Orthorhombic GdFeAl from first principles

The starting structure is that of TmFeAl (Amm2), with Tm replaced by Gd.

Method
VASP relaxed the atoms and the lattice in PBE+U, with PBE PAW potentials (Al, Fe_pv, Gd), a 520 eV cutoff, Gaussian smearing of 0.1 eV, U = 6 eV on Gd f and 3×6×6 k-points along the computed cell's own vectors. The spins are collinear and spin–orbit coupling is left out, so no moment has an orbital part. An atom's moment is the part within a sphere round it, so the atoms' moments needn't add up to the cell's. In a test, such moments on V to Ni lay typically 0.2 to 0.4 μB from measured ordered moments. In a test, a search of spin orders like the one below ended with antiparallel spins for three in four known antiferromagnets, and with parallel ones for seven in eight ferromagnets.

Computing times, on virtual CPUs of a shared server
Method | k-points | Work | Runs | Total CPU time
PBE+U (VASP) | 3×6×6 | 1 cell of 12 atoms, relaxed | 7 | 36 h
A total includes any relaxation, mostly from another method's geometry, and further runs for band edges, spin states, other properties or references, whose cells and meshes can differ.

The PBE+U formation energy is against the pure elements, each relaxed by the same method, and has no fitted corrections. In a test on known compounds, such values lay typically 0.05 eV per atom from measured enthalpies, and over 0.18 in one case of ten. It doesn't show whether the crystal is stable against other compounds.

Results
Property | Method and value
Net spin moment of the 12-atom cell | PBE+U gives 26.24 μB
Formation energy | PBE+U gives −0.248 eV/atom
Volume | PBE+U gives 18.63 Å³ per atom

In PBE+U the state given has antiparallel spins that don't cancel, and no gap or one of under 0.1 eV. Its spins started with sizes of 3 μB on Fe and 7 μB on Gd. The crystal was first relaxed from a start with the spin of Gd opposed to those of the 3d metals, and one other pattern of signs was then tried at that geometry. The first state is the one given. The other had parallel spins, with a net moment of 35.60 μB for this cell, and lay 71 meV per atom of Fe or Gd above it. An order that wasn't tried may lie lower. The relaxation kept the symmetry of the atoms and their starting spins. Any distortions of under 0.02 Å were then averaged out.

Structure
The crystal is orthorhombic (Amm2). Its 12-atom cell in POSCAR format:
GdFeAl
1.0
8.7845 0 0
0 2.732 4.6573
0 -2.732 4.6573
Al Fe Gd
4 4 4
Direct
0.2358 0.9958 0.9958
0.7642 0.9958 0.9958
0.5 0.8346 0.3432
0.5 0.3432 0.8346
0.5 0.8387 0.8387
0 0.1751 0.6409
0 0.6409 0.1751
0 0.1704 0.1704
0.3035 0.3342 0.3342
0.1754 0.6685 0.6685
0.8246 0.6685 0.6685
0.6965 0.3342 0.3342

Spin moments in μB, in the same order of atoms:
PBE+U: 0.01 0.01 −0.02 −0.02 2.19 −2.14 −2.14 −2.17 7.01 7.10 7.10 7.01

Experiment
The measured saturation moment per atom is 1.933 μB at 5 K (quoted by Zhang et al., 2015; on samples of about this composition whose sites are disordered; it includes the orbital moment), while PBE+U gives 2.19 μB.